Relaxed structures: Zr6CN5

In Zr6CN5, one N atom in 10 (site 3 of 3) was replaced by O or P. All runs used one cell of 24 atoms, in which the atoms and the lattice relaxed.

Zr6CN5 (P2/m), relaxed in r2SCAN (VASP):
{"group": "P2/m", "cell": {"a": 5.653, "b": 3.261, "c": 7.97, "beta": 90.08}, "sites": [["C", "1e", 0.5, 0.5, 0], ["N", "1a", 0, 0, 0], ["N", "2m", 0.3311, 0, 0.3356], ["N", "2n", 0.1643, 0.5, 0.6629], ["Zr", "1c", 0, 0, 0.5], ["Zr", "1h", 0.5, 0.5, 0.5], ["Zr", "2m", 0.3359, 0, 0.8341], ["Zr", "2n", 0.1699, 0.5, 0.1654]]}

O substituting for N (site 3 of 3) in Zr6CN5 (P2/m), 1 in 10, relaxed in r2SCAN (VASP):
{"group": "C2/m", "cell": {"a": 11.311, "b": 6.524, "c": 9.771, "beta": 125.36}, "sites": [["C", "4e", 0.25, 0.25, 0], ["N", "2b", 0, 0.5, 0], ["N", "4i", 0.0021, 0.5, 0.3356], ["N", "4i", 0.0025, 0, 0.335], ["N", "8j", 0.2497, 0.2492, 0.336], ["O", "2a", 0, 0, 0], ["Zr", "4h", 0, 0.2512, 0.5], ["Zr", "4i", 0.2437, 0.5, 0.8314], ["Zr", "4i", 0.2494, 0, 0.8348], ["Zr", "4i", 0.2496, 0.5, 0.4995], ["Zr", "8j", 0.0028, 0.2571, 0.8314]]}

O substituting for N (site 3 of 3) in Zr6CN5 (P2/m), 1 in 10, relaxed in PBEsol (VASP):
{"group": "C2/m", "cell": {"a": 11.22, "b": 6.476, "c": 9.695, "beta": 125.33}, "sites": [["C", "4e", 0.25, 0.25, 0], ["N", "2b", 0, 0.5, 0], ["N", "4i", 0.0014, 0.5, 0.3347], ["N", "4i", 0.002, 0, 0.3346], ["N", "8j", 0.2499, 0.2493, 0.3356], ["O", "2a", 0, 0, 0], ["Zr", "4h", 0, 0.2508, 0.5], ["Zr", "4i", 0.2444, 0.5, 0.8309], ["Zr", "4i", 0.2494, 0, 0.834], ["Zr", "4i", 0.2497, 0.5, 0.4996], ["Zr", "8j", 0.0018, 0.2563, 0.8312]]}

P substituting for N (site 3 of 3) in Zr6CN5 (P2/m), 1 in 10, relaxed in r2SCAN (VASP):
{"group": "C2/m", "cell": {"a": 11.472, "b": 6.618, "c": 9.898, "beta": 125.36}, "sites": [["C", "4e", 0.25, 0.25, 0], ["N", "2b", 0, 0.5, 0], ["N", "4i", 0.1617, 0, 0.6539], ["N", "4i", 0.1632, 0.5, 0.6617], ["N", "8j", 0.0875, 0.2538, 0.3404], ["P", "2a", 0, 0, 0], ["Zr", "4h", 0, 0.2503, 0.5], ["Zr", "4i", 0.0857, 0.5, 0.8363], ["Zr", "4i", 0.0884, 0, 0.8247], ["Zr", "4i", 0.2495, 0, 0.4981], ["Zr", "8j", 0.1765, 0.2639, 0.1747]]}

P substituting for N (site 3 of 3) in Zr6CN5 (P2/m), 1 in 10, relaxed in PBEsol (VASP):
{"group": "C2/m", "cell": {"a": 11.379, "b": 6.569, "c": 9.82, "beta": 125.37}, "sites": [["C", "4e", 0.25, 0.25, 0], ["N", "2b", 0, 0.5, 0], ["N", "4i", 0.1616, 0, 0.6546], ["N", "4i", 0.1638, 0.5, 0.6629], ["N", "8j", 0.0866, 0.2533, 0.3391], ["P", "2a", 0, 0, 0], ["Zr", "4h", 0, 0.251, 0.5], ["Zr", "4i", 0.0849, 0.5, 0.8355], ["Zr", "4i", 0.0872, 0, 0.8232], ["Zr", "4i", 0.2495, 0, 0.4979], ["Zr", "8j", 0.1765, 0.2637, 0.1761]]}
